Relaxed structures: K2TcF6

In K2TcF6, one K atom in 6 was replaced by Na or Ba. All runs used one cell of 27 atoms, in which the atoms and the lattice relaxed.

K2TcF6 (P-3), relaxed in r2SCAN (VASP):
{"group": "P-3", "cell": {"a": 5.755, "c": 4.556}, "sites": [["F", "6g", 0.1625, 0.3265, 0.7678], ["K", "2d", "1/3", "2/3", 0.2915], ["Tc", "1a", 0, 0, 0]]}

K2TcF6 (started in P-3), relaxed in PBEsol (VASP):
{"group": "P-3m1", "cell": {"a": 5.756, "c": 4.597}, "sites": [["F", "6i", 0.1626, 0.3251, 0.7698], ["K", "2d", "1/3", "2/3", 0.2922], ["Tc", "1a", 0, 0, 0]]}

Na substituting for K in K2TcF6 (P-3), 1 in 6, relaxed in r2SCAN (VASP):
{"group": "R3", "cell": {"a": 9.897, "c": 13.618}, "sites": [["F", "9b", 0.0021, 0.5019, 0.5902], ["F", "9b", 0.0022, 0.4942, 0.2561], ["F", "9b", 0.0161, 0.5051, 0.9238], ["F", "9b", 0.1647, 0.4933, 0.4108], ["F", "9b", 0.1668, 0.4922, 0.0823], ["F", "9b", 0.1683, 0.0038, 0.0793], ["K", "3a", 0, 0, 0.5721], ["K", "3a", 0, 0, 0.9027], ["K", "9b", 0.0025, 0.669, 0.4303], ["Na", "3a", 0, 0, 0.2016], ["Tc", "9b", 0.0049, 0.3353, 0.0013]]}

Na substituting for K in K2TcF6 (P-3), 1 in 6, relaxed in PBEsol (VASP):
{"group": "R3", "cell": {"a": 9.912, "c": 13.724}, "sites": [["F", "9b", 0.0061, 0.495, 0.2561], ["F", "9b", 0.0082, 0.5054, 0.5917], ["F", "9b", 0.0236, 0.5065, 0.9243], ["F", "9b", 0.1664, 0.4902, 0.4092], ["F", "9b", 0.1684, 0.4884, 0.0821], ["F", "9b", 0.1706, 0.4942, 0.7454], ["K", "3a", 0, 0, 0.5712], ["K", "3a", 0, 0, 0.9015], ["K", "9b", 0.0029, 0.6695, 0.4306], ["Na", "3a", 0, 0, 0.2041], ["Tc", "9b", 0.0052, 0.3347, 0.0013]]}

Ba substituting for K in K2TcF6 (P-3), 1 in 6, relaxed in r2SCAN (VASP):
{"group": "R3", "cell": {"a": 10.018, "c": 13.565}, "sites": [["Ba", "3a", 0, 0, 0.9044], ["F", "9b", 0.0004, 0.1701, 0.4109], ["F", "9b", 0.0075, 0.5018, 0.5886], ["F", "9b", 0.165, 0.3349, 0.256], ["F", "9b", 0.1654, 0.0001, 0.746], ["F", "9b", 0.1667, 0.002, 0.0759], ["F", "9b", 0.1685, 0.338, 0.5892], ["K", "3a", 0, 0, 0.2393], ["K", "3a", 0, 0, 0.57], ["K", "9b", 0.0079, 0.6713, 0.0949], ["Tc", "9b", 0.0016, 0.3348, 0.3339]]}

Ba substituting for K in K2TcF6 (P-3), 1 in 6, relaxed in PBEsol (VASP):
{"group": "R3", "cell": {"a": 9.992, "c": 13.618}, "sites": [["Ba", "3a", 0, 0, 0.2379], ["F", "9b", 0.0013, 0.1717, 0.7437], ["F", "9b", 0.0035, 0.1678, 0.0792], ["F", "9b", 0.0081, 0.5008, 0.9224], ["F", "9b", 0.1651, 0.3369, 0.5903], ["F", "9b", 0.1654, 0.002, 0.4086], ["F", "9b", 0.1696, 0.8286, 0.9226], ["K", "3a", 0, 0, 0.5732], ["K", "3a", 0, 0, 0.9026], ["K", "9b", 0.0097, 0.672, 0.428], ["Tc", "9b", 0.0009, 0.3362, 0.6673]]}
